Crystal record: B2TaNbO8 (Pmma)

B2TaNbO8 was modelled from BTaO4 (I41/amd) by making a 2 + 2 superlattice of Ta and Nb (001) planes.

The geometry is from PBEsol (Quantum ESPRESSO, 50 Ry cutoff) under symmetry constraints. Single-point runs followed with the hybrid PBE0@PBE (GPAW). Values from the machine-learned potential SevenNet-0 follow a separate relaxation.

Computing times, on virtual CPUs of a shared server
Method | k-points | One run
PBEsol (Quantum ESPRESSO) | 4×3×3 | 3.7 min on 8 CPUs
rSCAN (VASP) | 4×3×3 | not given
PBE0@PBE (GPAW) | 2×2×2 | not given
SevenNet-0 | n/a | 1.5 s on 1 CPU
One run is the wall time to compute the 24-atom cell from scratch, at fixed geometry with those k-points, plus any analysis of its bands, orbitals and charges, which differs between methods.

In PBEsol, the conduction edge lies off the points of symmetry and was only roughly located, which at times puts the electron mass 10% or more off.

Band gap (eV): PBEsol gives 2.92, PBE0@PBE gives 5.70
Formation energy (eV/atom): PBEsol gives −2.753, SevenNet-0 gives −2.618
Volume per atom (Å³): PBEsol gives 8.84, SevenNet-0 gives 9.15
Bulk modulus (GPa): SevenNet-0 gives 247
Harmonic-mean electron mass (m_e): PBEsol gives 2.505

In PBEsol the gap is indirect; the valence edge is mainly O p; the conduction edge is mainly Nb d.

At 0 K, SevenNet-0 finds no imaginary vibration at the zone centre.

The crystal is orthorhombic (Pmma). Its primitive cell in extended XYZ format, in Å:
24
Lattice="0 0 5.478 6.2222 0 0 0 6.2223 0" pbc="T T T"
B 0 0 5.476
B 3.111 3.111 2.741
B 0 3.111 1.372
B 3.111 0 4.106
O 3.111 4.222 1.778
O 0 1.112 4.515
O 5.111 3.111 0.408
O 1.999 0 3.147
O 1.111 0 0.961
O 4.223 3.111 3.701
O 0 1.999 2.332
O 3.111 5.111 5.069
O 0 4.223 2.332
O 3.111 1.111 5.069
O 5.111 0 0.961
O 1.999 3.111 3.701
O 3.111 2 1.778
O 0 5.11 4.515
O 1.111 3.111 0.408
O 4.223 0 3.147
Nb 3.111 3.111 0.003
Nb 3.111 0 1.366
Ta 0 0 2.736
Ta 0 3.111 4.111